Relaxed structures: Ge3Sn

The amount of Ga in Ge3Sn was varied, by putting it in place of one Sn atom in cells of 36 and 16 atoms. In each cell the atoms and the lattice relaxed.

Ga substituting for Sn in Ge3Sn (P3m1), 11.1% Ga, relaxed in PBE (GPAW):
{"group": "R3m", "cell": {"a": 12.578, "c": 20.894}, "sites": [["Ga", "3a", 0, 0, 0.8557], ["Ge", "3a", 0, 0, 0.3167], ["Ge", "3a", 0, 0, 0.6499], ["Ge", "3a", 0, 0, 0.9767], ["Ge", "9b", 0.2093, 0.1046, 0.8094], ["Ge", "9b", 0.2193, 0.1096, 0.0207], ["Ge", "9b", 0.2218, 0.1109, 0.6897], ["Ge", "9b", 0.2219, 0.4438, 0.0208], ["Ge", "9b", 0.2219, 0.4439, 0.1404], ["Ge", "9b", 0.222, 0.444, 0.8072], ["Ge", "18c", 0.0004, 0.3327, 0.6499], ["Sn", "3a", 0, 0, 0.1884], ["Sn", "3a", 0, 0, 0.5214], ["Sn", "18c", 0.0033, 0.3349, 0.5212]]}

Ga substituting for Sn in Ge3Sn (P3m1), 25% Ga, relaxed in PBE (GPAW):
16
Lattice="-4.1597 0.0002 -6.9511 4.1597 0.0002 -6.9511 4.1597 -7.2146 0.0002" pbc="T T T"
Ge 2.078 -3.614 -13.556
Ge 4.16 -7.208 -13.438
Ga 4.16 -7.213 -10.915
Sn 2.049 -3.63 -10.869
Ge 2.193 -6.078 -9.903
Ge 0 -2.27 -9.913
Ge 2.062 -6.028 -7.408
Ge 6.257 -6.028 -7.408
Ge 0 -2.397 -7.414
Ge 4.16 -2.376 -7.386
Ge 4.16 -7.207 -6.589
Ge 2.082 -3.614 -6.605
Sn 4.16 -7.179 -3.912
Sn 2.111 -3.63 -3.918
Ge 1.967 -6.078 -2.952
Ge 0 -2.402 -2.932
